Relaxed structures: TiMo2TaSe8

In TiMo2TaSe8, one Mo atom in 8 (site 2 of 2) was replaced by Sb or Bi. All runs used one cell of 48 atoms, in which the atoms and the lattice relaxed.

TiMo2TaSe8 (Pmm2), relaxed in rVV10:
{"group": "Pmm2", "cell": {"a": 3.424, "b": 12.915, "c": 5.974}, "sites": [["Mo", "1a", 0, 0, 0.6666], ["Mo", "1d", 0.5, 0.5, 0.8364], ["Se", "2g", 0, 0.131, 0.337], ["Se", "2g", 0, 0.373, 0.6689], ["Se", "2h", 0.5, 0.1296, 0.8304], ["Se", "2h", 0.5, 0.3704, 0.167], ["Ta", "1c", 0.5, 0, 0.1682], ["Ti", "1b", 0, 0.5, 0.322]]}

Sb substituting for Mo (site 2 of 2) in TiMo2TaSe8 (Pmm2), 1 in 8, relaxed in r2SCAN+rVV10:
{"group": "Amm2", "cell": {"a": 12.938, "b": 13.678, "c": 11.835}, "sites": [["Mo", "2a", 0, 0, 0.1672], ["Mo", "4d", 0, 0.2385, 0.1604], ["Mo", "4e", 0.5, 0.125, 0.5814], ["Mo", "4e", 0.5, 0.1251, 0.0815], ["Sb", "2a", 0, 0, 0.6645], ["Se", "4c", 0.1276, 0, 0.3351], ["Se", "4c", 0.1294, 0, 0.8451], ["Se", "4c", 0.3763, 0, 0.6656], ["Se", "4c", 0.3767, 0, 0.1661], ["Se", "8f", 0.128, 0.2445, 0.8259], ["Se", "8f", 0.1288, 0.1398, 0.5749], ["Se", "8f", 0.1329, 0.1195, 0.0886], ["Se", "8f", 0.3726, 0.125, 0.4173], ["Se", "8f", 0.3728, 0.1251, 0.9173], ["Se", "8f", 0.3766, 0.25, 0.1658], ["Ta", "4d", 0, 0.1267, 0.9291], ["Ta", "4d", 0, 0.1312, 0.4073], ["Ti", "2b", 0.5, 0, 0.3418], ["Ti", "2b", 0.5, 0, 0.8414], ["Ti", "4e", 0.5, 0.2498, 0.3416]]}

Sb substituting for Mo (site 2 of 2) in TiMo2TaSe8 (Pmm2), 1 in 8, relaxed in rVV10:
{"group": "Amm2", "cell": {"a": 12.952, "b": 13.888, "c": 12.034}, "sites": [["Mo", "2a", 0, 0, 0.1683], ["Mo", "4d", 0, 0.2391, 0.1608], ["Mo", "4e", 0.5, 0.1249, 0.5825], ["Mo", "4e", 0.5, 0.1252, 0.0825], ["Sb", "2a", 0, 0, 0.6647], ["Se", "4c", 0.1295, 0, 0.3357], ["Se", "4c", 0.1322, 0, 0.8474], ["Se", "4c", 0.3737, 0, 0.6658], ["Se", "4c", 0.3744, 0, 0.1662], ["Se", "8f", 0.1299, 0.244, 0.8256], ["Se", "8f", 0.1314, 0.141, 0.5732], ["Se", "8f", 0.1344, 0.1196, 0.0895], ["Se", "8f", 0.3715, 0.1249, 0.4171], ["Se", "8f", 0.3717, 0.1252, 0.9172], ["Se", "8f", 0.3742, 0.25, 0.1659], ["Ta", "4d", 0, 0.1263, 0.929], ["Ta", "4d", 0, 0.1317, 0.4073], ["Ti", "2b", 0.5, 0, 0.3399], ["Ti", "2b", 0.5, 0, 0.8393], ["Ti", "4e", 0.5, 0.2497, 0.3397]]}

Bi substituting for Mo (site 2 of 2) in TiMo2TaSe8 (Pmm2), 1 in 8, relaxed in r2SCAN+rVV10:
{"group": "Amm2", "cell": {"a": 12.923, "b": 13.717, "c": 11.909}, "sites": [["Bi", "2a", 0, 0, 0.6643], ["Mo", "2a", 0, 0, 0.1701], ["Mo", "4d", 0, 0.2396, 0.16], ["Mo", "4e", 0.5, 0.125, 0.5815], ["Mo", "4e", 0.5, 0.1251, 0.0816], ["Se", "4c", 0.1272, 0, 0.3365], ["Se", "4c", 0.1319, 0, 0.8519], ["Se", "4c", 0.3762, 0, 0.6655], ["Se", "4c", 0.3767, 0, 0.1658], ["Se", "8f", 0.1273, 0.243, 0.8243], ["Se", "8f", 0.1314, 0.1191, 0.0906], ["Se", "8f", 0.1315, 0.1442, 0.5699], ["Se", "8f", 0.373, 0.125, 0.4174], ["Se", "8f", 0.3732, 0.1252, 0.9176], ["Se", "8f", 0.3766, 0.2499, 0.1656], ["Ta", "4d", 0, 0.1256, 0.9293], ["Ta", "4d", 0, 0.1327, 0.4075], ["Ti", "2b", 0.5, 0, 0.3413], ["Ti", "2b", 0.5, 0, 0.841], ["Ti", "4e", 0.5, 0.2498, 0.3412]]}

Bi substituting for Mo (site 2 of 2) in TiMo2TaSe8 (Pmm2), 1 in 8, relaxed in rVV10:
{"group": "Amm2", "cell": {"a": 12.92, "b": 13.918, "c": 12.094}, "sites": [["Bi", "2a", 0, 0, 0.6643], ["Mo", "2a", 0, 0, 0.1703], ["Mo", "4d", 0, 0.2401, 0.1603], ["Mo", "4e", 0.5, 0.1249, 0.5828], ["Mo", "4e", 0.5, 0.1252, 0.0828], ["Se", "4c", 0.1294, 0, 0.3365], ["Se", "4c", 0.1346, 0, 0.8528], ["Se", "4c", 0.3734, 0, 0.6658], ["Se", "4c", 0.3742, 0, 0.1661], ["Se", "8f", 0.1295, 0.2427, 0.8243], ["Se", "8f", 0.1337, 0.1193, 0.091], ["Se", "8f", 0.134, 0.1445, 0.5691], ["Se", "8f", 0.3718, 0.1249, 0.4173], ["Se", "8f", 0.372, 0.1252, 0.9175], ["Se", "8f", 0.3742, 0.2499, 0.1659], ["Ta", "4d", 0, 0.1253, 0.9296], ["Ta", "4d", 0, 0.1329, 0.4073], ["Ti", "2b", 0.5, 0, 0.3394], ["Ti", "2b", 0.5, 0, 0.8388], ["Ti", "4e", 0.5, 0.2497, 0.3392]]}
